Orthorhombic TbIrSi2 from first principles

The starting structure is that of TbIrGe2 (Immm), with Ge replaced by Si.

Method
Structure relaxed by PBE in a DFT program. Relaxed separately: the machine-learned potential PET-OMat-S.

Computing times, on virtual CPUs of a shared Intel Xeon (Granite Rapids) server
Method | k-points | One run
PBE | 8×8×8 | 4.4 min on 16 CPUs
PET-OMat-S | n/a | under 1 s on 1 CPU
One run is the wall time to compute the 16-atom cell from scratch, at fixed geometry with those k-points, plus any analysis of its bands, orbitals and charges, which differs between methods.

The density of states is a broadened average over interpolated bands, and can be 20% or more from the value at the Fermi level itself. The orbitals' densities at the program's own Fermi level add up to more than the PBE density of states. Two such values in three are over 10% too low, and some by half. PBE: Without U the 4f levels lie too near the Fermi level. The spins were started parallel, and another order may lie lower. The k-mesh alone can make changes of about 3% in the density of states, so its trend here is hardly resolved.

Structure
The crystal is orthorhombic (Immm). Its primitive cell in POSCAR format:
TbIrSi2
1.0
-4.2075 0 0
0 0 -8.6255
2.1038 -7.8812 4.3127
Si Tb Ir
8 4 4
Direct
0.7996 0.6458 0.5992
0.2004 0.3542 0.4008
0.2004 0.0466 0.4008
0.7996 0.9534 0.5992
0.4247 0.4247 0.8494
0.577 0.077 0.154
0.423 0.923 0.846
0.5753 0.5753 0.1506
0.7936 0.2936 0.5871
0 0.2572 0
0.2064 0.7064 0.4129
0 0.7428 0
0.6457 0.8975 0.2914
0.3543 0.1025 0.7086
0.3543 0.6061 0.7086
0.6457 0.3939 0.2914

Properties
Formation energy (eV/atom): PBE gives −0.932, PET-OMat-S gives −0.947
Spin moment per atom (μB): PBE gives 1.50
Volume per atom (Å³): PBE gives 17.88, PET-OMat-S gives 17.95
Bulk modulus (GPa): PET-OMat-S gives 139
Density of states within 0.4 eV of E_F (states/eV per atom): PBE gives 1.36

It has no band gap in PBE, and the states at the Fermi level are mainly Tb f.

Stability
At 0 K, PET-OMat-S finds no imaginary vibration in a supercell of 32 atoms.